Relaxed structures: WRu3

Films of WRu3 with (100) faces were cut to different thicknesses. Each has the bulk's composition, and bare surfaces. The in-plane lattice was held at the bulk's, and all atoms relaxed.

WRu3 (I4/mmm), relaxed in r2SCAN:
{"group": "I4/mmm", "cell": {"a": 3.83, "c": 15.372}, "sites": [["Ru", "4c", 0, 0.5, 0], ["Ru", "4d", 0, 0.5, 0.25], ["Ru", "4e", 0, 0, 0.3737], ["W", "4e", 0, 0, 0.1236]]}

WRu3 (I4/mmm), relaxed in PBEsol:
{"group": "I4/mmm", "cell": {"a": 3.815, "c": 15.301}, "sites": [["Ru", "4c", 0, 0.5, 0], ["Ru", "4d", 0, 0.5, 0.25], ["Ru", "4e", 0, 0, 0.3738], ["W", "4e", 0, 0, 0.1237]]}

The (100) surface of WRu3 (I4/mmm), 3.8 Å film, relaxed in r2SCAN:
16
Lattice="15.3712 0 0 0 3.8302 0 0 0 14.9076" pbc="T T F"
Ru 0 0 6.181
Ru 2.004 1.915 6.339
Ru 13.367 1.915 6.339
Ru 3.977 0 6.672
Ru 11.394 0 6.672
Ru 7.686 0 6.969
W 5.902 1.915 7.009
W 9.469 1.915 7.009
W 1.783 0 7.899
W 13.588 0 7.899
Ru 0 1.915 7.938
Ru 3.709 1.915 8.235
Ru 11.663 1.915 8.235
Ru 5.681 0 8.569
Ru 9.69 0 8.569
Ru 7.686 1.915 8.727

The (100) surface of WRu3 (I4/mmm), 3.8 Å film, relaxed in PBEsol:
16
Lattice="15.3009 0 0 0 3.8153 0 0 0 14.9076" pbc="T T F"
Ru 0 0 6.439
Ru 1.932 1.908 6.505
Ru 13.369 1.908 6.505
Ru 3.883 0 6.647
Ru 11.418 0 6.647
Ru 7.65 0 6.719
W 5.813 1.908 6.817
W 9.488 1.908 6.817
W 1.838 0 8.091
W 13.463 0 8.091
Ru 0 1.908 8.189
Ru 3.767 1.908 8.261
Ru 11.534 1.908 8.261
Ru 5.718 0 8.403
Ru 9.583 0 8.403
Ru 7.65 1.908 8.468

The (100) surface of WRu3 (I4/mmm), 5.7 Å film, relaxed in r2SCAN:
24
Lattice="15.3712 0 0 0 3.8302 0 0 0 16.8152" pbc="T T F"
Ru 4.07 0 6.461
Ru 7.686 0 6.456
Ru 11.301 0 6.461
Ru 0 0 6.598
Ru 1.935 1.915 6.614
W 5.729 1.915 6.6
W 9.643 1.915 6.6
Ru 13.436 1.915 6.614
W 1.888 0 8.408
Ru 5.799 0 8.408
Ru 9.572 0 8.408
W 13.483 0 8.408
Ru 0 1.915 8.408
Ru 3.905 1.915 8.408
Ru 7.686 1.915 8.408
Ru 11.466 1.915 8.408
Ru 0 0 10.217
Ru 1.935 1.915 10.201
W 5.729 1.915 10.215
W 9.643 1.915 10.215
Ru 13.436 1.915 10.201
Ru 4.07 0 10.354
Ru 7.686 0 10.359
Ru 11.301 0 10.354

The (100) surface of WRu3 (I4/mmm), 5.7 Å film, relaxed in PBEsol:
24
Lattice="15.3009 0 0 0 3.8153 0 0 0 16.8152" pbc="T T F"
Ru 4 0 6.502
Ru 7.65 0 6.477
Ru 11.301 0 6.502
Ru 0 0 6.597
Ru 1.928 1.908 6.613
W 5.71 1.908 6.595
W 9.591 1.908 6.595
Ru 13.373 1.908 6.613
W 1.884 0 8.408
Ru 5.765 0 8.408
Ru 9.536 0 8.408
W 13.417 0 8.408
Ru 0 1.908 8.408
Ru 3.885 1.908 8.408
Ru 7.65 1.908 8.408
Ru 11.416 1.908 8.408
Ru 0 0 10.218
Ru 1.928 1.908 10.203
W 5.71 1.908 10.22
W 9.591 1.908 10.22
Ru 13.373 1.908 10.203
Ru 4 0 10.313
Ru 7.65 0 10.338
Ru 11.301 0 10.313

The (100) surface of WRu3 (I4/mmm), 7.6 Å film, relaxed in r2SCAN:
32
Lattice="15.3712 0 0 0 3.8302 0 0 0 18.7229" pbc="T T F"
Ru 0 0 6.523
Ru 4.019 0 6.486
Ru 7.686 0 6.523
Ru 11.352 0 6.486
Ru 1.948 1.915 6.559
Ru 13.424 1.915 6.559
W 5.788 1.915 6.716
W 9.583 1.915 6.716
W 1.92 0 8.235
W 13.451 0 8.235
Ru 5.766 0 8.423
Ru 9.605 0 8.423
Ru 0 1.915 8.363
Ru 3.828 1.915 8.375
Ru 11.543 1.915 8.375
Ru 7.686 1.915 8.453
Ru 0 0 10.27
Ru 3.857 0 10.348
Ru 11.514 0 10.348
Ru 1.92 1.915 10.3
Ru 13.451 1.915 10.3
Ru 7.686 0 10.36
W 5.765 1.915 10.488
W 9.606 1.915 10.488
W 1.898 0 12.007
W 13.474 0 12.007
Ru 5.738 0 12.164
Ru 9.633 0 12.164
Ru 0 1.915 12.2
Ru 3.666 1.915 12.237
Ru 7.686 1.915 12.2
Ru 11.705 1.915 12.237

The (100) surface of WRu3 (I4/mmm), 7.6 Å film, relaxed in PBEsol:
32
Lattice="15.3009 0 0 0 3.8153 0 0 0 18.7229" pbc="T T F"
Ru 3.946 0 6.52
Ru 7.65 0 6.529
Ru 11.355 0 6.52
Ru 0 0 6.551
Ru 1.926 1.908 6.583
Ru 13.375 1.908 6.583
W 5.751 1.908 6.697
W 9.549 1.908 6.697
W 1.911 0 8.272
W 13.39 0 8.272
Ru 5.738 0 8.404
Ru 9.563 0 8.404
Ru 0 1.908 8.39
Ru 3.816 1.908 8.391
Ru 7.65 1.908 8.429
Ru 11.485 1.908 8.391
Ru 0 0 10.294
Ru 3.834 0 10.332
Ru 7.65 0 10.333
Ru 11.467 0 10.332
Ru 1.912 1.908 10.319
Ru 13.389 1.908 10.319
W 5.739 1.908 10.45
W 9.561 1.908 10.45
W 1.899 0 12.026
W 13.402 0 12.026
Ru 5.725 0 12.139
Ru 9.576 0 12.139
Ru 0 1.908 12.194
Ru 3.704 1.908 12.203
Ru 7.65 1.908 12.172
Ru 11.597 1.908 12.203

The (100) surface of WRu3 (I4/mmm), 9.5 Å film, relaxed in r2SCAN:
40
Lattice="15.3712 0 0 0 3.8302 0 0 0 20.6305" pbc="T T F"
Ru 4.003 0 6.473
Ru 7.686 0 6.46
Ru 11.368 0 6.473
Ru 0 0 6.618
Ru 1.924 1.915 6.621
W 5.756 1.915 6.625
W 9.615 1.915 6.625
Ru 13.447 1.915 6.621
W 1.916 0 8.34
W 13.455 0 8.34
Ru 5.771 0 8.392
Ru 9.6 0 8.392
Ru 3.88 1.915 8.367
Ru 7.686 1.915 8.368
Ru 11.492 1.915 8.367
Ru 0 1.915 8.458
Ru 0 0 10.315
Ru 3.891 0 10.315
Ru 7.686 0 10.315
Ru 11.481 0 10.315
Ru 1.943 1.915 10.315
W 5.777 1.915 10.315
W 9.594 1.915 10.315
Ru 13.428 1.915 10.315
Ru 5.771 0 12.238
Ru 9.6 0 12.238
Ru 0 1.915 12.172
W 1.916 0 12.29
W 13.455 0 12.29
Ru 3.88 1.915 12.263
Ru 7.686 1.915 12.262
Ru 11.492 1.915 12.263
Ru 0 0 14.013
Ru 1.924 1.915 14.009
W 5.756 1.915 14.005
W 9.615 1.915 14.005
Ru 13.447 1.915 14.009
Ru 4.003 0 14.158
Ru 7.686 0 14.17
Ru 11.368 0 14.158

The (100) surface of WRu3 (I4/mmm), 9.5 Å film, relaxed in PBEsol:
40
Lattice="15.3009 0 0 0 3.8153 0 0 0 20.6305" pbc="T T F"
Ru 3.943 0 6.514
Ru 7.65 0 6.488
Ru 11.358 0 6.514
Ru 0 0 6.619
Ru 1.914 1.908 6.626
W 5.731 1.908 6.631
W 9.57 1.908 6.631
Ru 13.387 1.908 6.626
W 1.906 0 8.352
Ru 5.741 0 8.394
Ru 9.56 0 8.394
W 13.395 0 8.352
Ru 3.855 1.908 8.385
Ru 7.65 1.908 8.375
Ru 11.446 1.908 8.385
Ru 0 1.908 8.459
Ru 0 0 10.315
Ru 3.867 0 10.315
Ru 7.65 0 10.315
Ru 11.434 0 10.315
Ru 1.93 1.908 10.315
W 5.75 1.908 10.315
W 9.551 1.908 10.315
Ru 13.371 1.908 10.315
Ru 5.741 0 12.237
Ru 9.56 0 12.237
Ru 0 1.908 12.171
Ru 3.855 1.908 12.245
Ru 11.446 1.908 12.245
W 1.906 0 12.278
W 13.395 0 12.278
Ru 7.65 1.908 12.255
Ru 0 0 14.011
Ru 1.914 1.908 14.004
W 5.731 1.908 14
W 9.57 1.908 14
Ru 13.387 1.908 14.004
Ru 3.943 0 14.116
Ru 7.65 0 14.142
Ru 11.358 0 14.116
